Relaxed structures: Si3N4

Films of Si3N4 with (0001) faces were cut to different thicknesses. Each has the bulk's composition, and bare surfaces. The in-plane lattice was held at the bulk's, and all atoms relaxed.

The (0001) surface of Si3N4 (P63/m), 4.4 Å film, relaxed in r2SCAN (VASP):
21
Lattice="7.6045 0 0 -3.8023 6.5857 0 0 0 15.9344" pbc="T T F"
N 0 4.39 6.177
N 2.29 0.348 6.493
N 6.158 1.809 6.493
N 2.959 4.429 6.493
Si -0.12 2.693 6.658
Si 1.53 5.135 6.658
Si -1.41 5.343 6.658
Si 2.346 1.246 7.967
Si 5.352 1.408 7.967
N 3.802 2.195 7.967
N 0.98 2.433 7.967
Si 3.709 3.931 7.967
N -2.186 4.52 7.967
N 1.205 6.218 7.967
Si -0.12 2.693 9.276
Si 1.53 5.135 9.276
Si -1.41 5.343 9.276
N 2.29 0.348 9.441
N 6.158 1.809 9.441
N 2.959 4.429 9.441
N 0 4.39 9.757

The (0001) surface of Si3N4 (P63/m), 5.9 Å film, relaxed in r2SCAN (VASP):
28
Lattice="7.6045 0 0 -3.8023 6.5857 0 0 0 17.4016" pbc="T T F"
N 0 4.39 6.3
N 2.384 0.273 6.458
N 6.176 1.928 6.458
N 2.847 4.384 6.458
Si -0.07 2.718 6.769
Si 1.484 5.166 6.769
Si -1.414 5.288 6.769
Si 2.374 1.214 7.839
Si 5.366 1.449 7.839
Si 3.667 3.923 7.839
N 3.802 2.195 7.94
N 0.973 2.248 8.012
N -2.342 4.619 8.012
N 1.369 6.304 8.012
N 2.433 0.281 9.39
N 6.144 1.967 9.39
N 2.829 4.338 9.39
N 0 4.39 9.462
Si 0.135 2.663 9.563
Si -1.564 5.137 9.563
Si 1.428 5.371 9.563
Si 5.216 1.298 10.632
Si 2.318 1.42 10.632
Si 3.872 3.868 10.632
N 0.956 2.202 10.944
N -2.373 4.657 10.944
N 1.418 6.313 10.944
N 3.802 2.195 11.101

The (0001) surface of Si3N4 (P63/m), 7.3 Å film, relaxed in r2SCAN (VASP):
35
Lattice="7.6045 0 0 -3.8023 6.5857 0 0 0 18.8689" pbc="T T F"
N 0 4.39 6.255
N 2.378 0.267 6.498
N 6.184 1.926 6.498
N 2.845 4.393 6.498
Si -0.048 2.712 6.725
Si 1.478 5.188 6.725
Si -1.43 5.271 6.725
Si 2.397 1.195 7.907
Si 5.371 1.478 7.907
N 3.802 2.195 7.945
Si 3.639 3.912 7.907
N 1.017 2.282 7.975
N -2.334 4.564 7.975
N 1.317 6.325 7.975
N 2.308 0.281 9.434
N 6.207 1.858 9.434
Si 0.142 2.643 9.434
N 0 4.39 9.434
N 2.892 4.446 9.434
Si -1.584 5.141 9.434
Si 1.442 5.387 9.434
N 3.802 2.195 10.924
N 1.017 2.282 10.894
N -2.334 4.564 10.894
N 1.317 6.325 10.894
Si 2.397 1.195 10.961
Si 5.371 1.478 10.961
Si 3.639 3.912 10.961
Si -0.048 2.712 12.144
Si 1.478 5.188 12.144
Si -1.43 5.271 12.144
N 2.378 0.267 12.371
N 6.184 1.926 12.371
N 2.845 4.393 12.371
N 0 4.39 12.614
